Relaxed structures: PtNiTe2

Biaxial strain was applied to PtNiTe2 in the (0001) plane. Positive strain is tensile. The atoms and the rest of the lattice relaxed, so that the only stress is the imposed one.

PtNiTe2 (R3m), +0.75% biaxial strain in the (0001) plane, relaxed in PBE+D3(BJ) (GPAW):
{"group": "R3m", "cell": {"a": 3.91, "c": 18.764}, "sites": [["Ni", "3a", 0, 0, 0.3712], ["Pt", "3a", 0, 0, 0.6363], ["Te", "3a", 0, 0, 0.0935], ["Te", "3a", 0, 0, 0.899]]}

PtNiTe2 (R3m), +1.5% biaxial strain in the (0001) plane, relaxed in PBE+D3(BJ) (GPAW):
{"group": "R3m", "cell": {"a": 3.939, "c": 18.6}, "sites": [["Ni", "3a", 0, 0, 0.6288], ["Pt", "3a", 0, 0, 0.3636], ["Te", "3a", 0, 0, 0.1007], ["Te", "3a", 0, 0, 0.9069]]}

PtNiTe2 (R3m), +2.25% biaxial strain in the (0001) plane, relaxed in PBE+D3(BJ) (GPAW):
{"group": "R3m", "cell": {"a": 3.968, "c": 18.446}, "sites": [["Ni", "3a", 0, 0, 0.3711], ["Pt", "3a", 0, 0, 0.6366], ["Te", "3a", 0, 0, 0.0928], ["Te", "3a", 0, 0, 0.8996]]}

PtNiTe2 (R3m), +2.25% biaxial strain in the (0001) plane, other dimensions held, relaxed in PBE+D3(BJ) (GPAW):
{"group": "R3m", "cell": {"a": 3.968, "c": 18.933}, "sites": [["Ni", "3a", 0, 0, 0.3707], ["Pt", "3a", 0, 0, 0.6366], ["Te", "3a", 0, 0, 0.0915], ["Te", "3a", 0, 0, 0.9012]]}
